Relaxed structures: MnPtPdNi

Superlattices of MnPtPdNi and CoPtPdNi were built with (001) interfaces. Each has n planes of Mn and then n of Co, and n was varied. Indices refer to the conventional cell of the ordered crystal (Pmmm). On the tetragonal axes of the simpler crystal in which Mn and Ni aren't told apart, (001) is of the type {100}. Each stands free: its atoms and lattice relaxed, so the two kinds of layer share one in-plane lattice. The two pure crystals are given unstrained, in the same structure.

MnCoPt2Pd2Ni2 (Pmmm), 2 + 2 superlattice, spin-polarized, relaxed in PBEsol (VASP):
{"group": "Pmmm", "cell": {"a": 3.619, "b": 3.774, "c": 15.25}, "sites": [["Co", "2q", 0, 0, 0.1233], ["Mn", "2q", 0, 0, 0.3742], ["Ni", "1e", 0, 0.5, 0], ["Ni", "1g", 0, 0.5, 0.5], ["Ni", "2r", 0, 0.5, 0.2454], ["Pd", "1b", 0.5, 0, 0], ["Pd", "1d", 0.5, 0, 0.5], ["Pd", "2s", 0.5, 0, 0.2469], ["Pt", "2t", 0.5, 0.5, 0.1235], ["Pt", "2t", 0.5, 0.5, 0.3734]]}
